Crystal record: InGaAl2Sb4 (P222)

The starting structure is that of GaSb (I-4m2), with 1/2 of the Ga replaced by Al and 1/4 of the Ga replaced by In in one ordered arrangement.

PBEsol: plane-wave DFT (VASP), gave the structure
MACE-MPA-0: machine-learned potential, relaxed for itself

Computing times, on virtual CPUs of a shared server
Method | k-points | One run
PBEsol (VASP) | 11×5×5 | 2.7 min on 1 CPU
r2SCAN (VASP) | 11×5×5 | 7 min on 1 CPU
MACE-MPA-0 | n/a | under 1 s on 1 CPU
One run is the wall time to compute the 8-atom cell from scratch, at fixed geometry with those k-points, plus any analysis of its bands, orbitals and charges, which differs between methods.

The density of states is a broadened average over interpolated bands, and can be 20% or more from the value at the Fermi level itself. The k-mesh alone can make changes of about 3% in the density of states, so its trend here is hardly resolved.

{"space_group": "P222 (No. 16)", "abc_angstrom": [3.132, 7.782, 7.843], "angles": [90, 90, 90], "sites": [["Al", "1b", 0.5, 0, 0], ["Al", "1c", 0, 0.5, 0], ["Ga", "1h", 0.5, 0.5, 0.5], ["In", "1d", 0, 0, 0.5], ["Sb", "4u", 0.7313, 0.2577, 0.2351]]}

At 0 K, PBEsol finds it unstable against strain. In PBEsol it is unstable against its elements.

Formation energy (eV/atom): PBEsol gives 0.024, MACE-MPA-0 gives 0.043
Density of states within 0.4 eV of E_F (states/eV per atom): PBEsol gives 0.38